Relaxed structures: CdHgTe2

Films of CdHgTe2 with (001) faces were cut to different thicknesses. Each has the bulk's composition, and bare surfaces. Indices refer to the conventional cell of the ordered crystal (Pnma). The in-plane lattice was held at the bulk's, and all atoms relaxed.

The (001) surface of CdHgTe2 (Pnma), 6.0 Å film, relaxed in PBEsol (VASP):
8
Lattice="11.6054 0 0 0 4.6041 0 0 0 16.3608" pbc="T T F"
Te 0.015 3.453 6.179
Te 4.024 1.151 7.11
Cd 5.557 3.453 7.189
Hg 0.945 1.151 7.44
Hg 10.66 3.453 8.921
Cd 6.049 1.151 9.172
Te 7.581 3.453 9.25
Te 11.591 1.151 10.182

The (001) surface of CdHgTe2 (Pnma), 12.0 Å film, relaxed in PBEsol (VASP):
16
Lattice="11.6054 0 0 0 4.6041 0 0 0 22.3736" pbc="T T F"
Te 11.557 3.453 6.055
Hg 1.271 1.151 6.837
Cd 5.323 3.453 7.235
Te 3.953 1.151 7.741
Hg 10.453 3.453 8.675
Te 7.574 3.453 8.841
Te 11.579 1.151 9.782
Cd 6.316 1.151 9.911
Cd 0.514 1.151 12.462
Te 5.776 1.151 12.591
Te 1.771 3.453 13.532
Hg 4.651 3.453 13.698
Te 9.755 1.151 14.633
Cd 11.126 3.453 15.139
Hg 7.074 1.151 15.537
Te 5.755 3.453 16.319

The (001) surface of CdHgTe2 (Pnma), 18.0 Å film, relaxed in PBEsol (VASP):
24
Lattice="11.6054 0 0 0 4.6041 0 0 0 28.3863" pbc="T T F"
Te 0.051 3.453 6.552
Hg 1.222 1.151 7.575
Te 7.01 3.453 8.519
Hg 10.561 3.453 9.098
Cd 4.487 3.453 9.545
Te 2.912 1.151 9.769
Cd 7.314 1.151 10.121
Te 10.203 1.151 10.638
Cd 1.085 1.151 12.082
Te 5.849 1.151 12.516
Hg 4.329 3.453 13.226
Te 1.602 3.453 13.556
Te 10.004 1.151 14.83
Hg 7.277 1.151 15.16
Te 5.756 3.453 15.871
Cd 10.52 3.453 16.304
Te 1.402 3.453 17.748
Cd 4.291 3.453 18.266
Te 8.693 3.453 18.617
Cd 7.118 1.151 18.841
Hg 1.044 1.151 19.288
Te 4.595 1.151 19.867
Hg 10.383 3.453 20.812
Te 11.554 1.151 21.834
